Relaxed structures: CO2

In CO2, every O atom was replaced by S, Se or Te. Each began in the structure of CO2, and the atoms and the lattice relaxed within its symmetry.

CO2 (Pbcn), relaxed in BEEF-vdW (VASP):
{"group": "Pbcn", "cell": {"a": 4.903, "b": 6.499, "c": 6.15}, "sites": [["C", "4c", 0, 0.3483, 0.75], ["O", "8d", 0.1998, 0.349, 0.855]]}

CS2 (Pbcn), relaxed in BEEF-vdW (VASP):
{"group": "Pbcn", "cell": {"a": 6.219, "b": 8.219, "c": 7.568}, "sites": [["C", "4c", 0, 0.359, 0.75], ["S", "8d", 0.2149, 0.3583, 0.8548]]}

CSe2 (Pbcn), relaxed in BEEF-vdW (VASP):
{"group": "Pbcn", "cell": {"a": 6.563, "b": 8.68, "c": 8.031}, "sites": [["C", "4c", 0, 0.3548, 0.75], ["Se", "8d", 0.2202, 0.3533, 0.8635]]}

CTe2 (Pbcn), relaxed in BEEF-vdW (VASP):
{"group": "Pbcn", "cell": {"a": 7.0, "b": 9.197, "c": 8.618}, "sites": [["C", "4c", 0, 0.3528, 0.75], ["Te", "8d", 0.2286, 0.3501, 0.8734]]}
